Relaxed structures: TiO2

A uniaxial stress strained TiO2 along [001]. Positive strain is tensile. The atoms and the rest of the lattice relaxed, so that the only stress is the imposed one.

TiO2 (Pbcn), -0.5% uniaxial strain along [001], relaxed in PBEsol:
{"group": "Pbcn", "cell": {"a": 4.547, "b": 5.502, "c": 4.855}, "sites": [["O", "8d", 0.2286, 0.1177, 0.4187], ["Ti", "4c", 0, 0.1762, 0.75]]}

TiO2 (Pbcn), -1% uniaxial strain along [001], relaxed in PBEsol:
{"group": "Pbcn", "cell": {"a": 4.557, "b": 5.509, "c": 4.83}, "sites": [["O", "8d", 0.2288, 0.1171, 0.4186], ["Ti", "4c", 0, 0.1772, 0.75]]}

TiO2 (Pbcn), -1.5% uniaxial strain along [001], relaxed in PBEsol:
{"group": "Pbcn", "cell": {"a": 4.566, "b": 5.516, "c": 4.806}, "sites": [["O", "8d", 0.2289, 0.1166, 0.4185], ["Ti", "4c", 0, 0.1782, 0.75]]}

TiO2 (Pbcn), -1.5% uniaxial strain along [001], other dimensions held, relaxed in PBEsol:
{"group": "Pbcn", "cell": {"a": 4.538, "b": 5.495, "c": 4.806}, "sites": [["O", "8d", 0.2295, 0.1159, 0.4188], ["Ti", "4c", 0, 0.1773, 0.75]]}
